Relaxed structures: InAl2N3

The amount of C in InAl2N3 was varied, by putting it in place of one N atom (3-fold site) in cells of 36 and 12 atoms. In each cell the atoms and the lattice relaxed.

C substituting for N (3-fold site) in InAl2N3 (Cmc21), 5.56% C, spin-polarized, relaxed in PBE (Quantum ESPRESSO):
36
Lattice="-0.0262 -5.6369 -5.2811 -4.9336 2.8131 -5.2999 4.937 2.8453 -5.2857" pbc="T T T"
N -0.036 1.711 -13.775
N -3.142 -1.98 -11.352
N -1.838 0.848 -11.359
C 1.837 0.892 -11.378
N 3.068 -1.939 -11.329
N -0.035 -1.696 -11.083
N -0.003 3.962 -11.085
Al -1.719 -0.915 -10.645
Al 1.627 -0.939 -10.553
In -0.023 1.793 -10.621
N -3.139 -3.674 -8.728
N 3.087 -3.643 -8.688
N -1.835 -0.817 -8.746
N 1.784 -0.838 -8.659
N -3.112 1.984 -8.702
N 3.128 2.008 -8.658
N -0.032 -3.94 -8.42
N -0.008 1.702 -8.411
Al -3.265 -1.886 -8.055
Al 3.225 -1.878 -7.97
In -0.051 -1.796 -7.968
Al -1.699 0.924 -7.98
Al 1.691 0.944 -7.97
In 0.013 3.845 -8.002
N -1.82 0.837 -6.058
N 1.826 0.862 -6.045
N 0.03 -1.665 -5.777
In -0.035 -3.804 -5.371
Al -3.248 1.886 -5.353
Al -1.643 -0.915 -5.287
Al 1.704 -0.905 -5.324
In -0.004 1.815 -5.347
Al 3.239 1.915 -5.323
In 0.007 -1.824 -2.696
Al -1.701 0.933 -2.683
Al 1.692 0.934 -2.687

C substituting for N (3-fold site) in InAl2N3 (Cmc21), 16.7% C, spin-polarized, relaxed in PBE (Quantum ESPRESSO):
12
Lattice="0.0038 -0.0018 -5.3559 -0.0413 -5.6831 -0.0017 -4.9117 2.8057 0.0041" pbc="T T T"
N -3.146 -3.742 -3.463
N -1.797 -0.842 -3.458
N -0.044 -3.969 -3.185
Al -3.235 -1.941 -2.793
Al -1.681 0.917 -2.708
In -4.917 0.974 -2.703
C -3.126 -2.003 -0.806
N -1.822 0.844 -0.781
N -0.015 -1.71 -0.514
In -0.043 -3.857 -0.037
Al -1.67 -0.907 -0.012
Al -3.253 1.844 -0.009
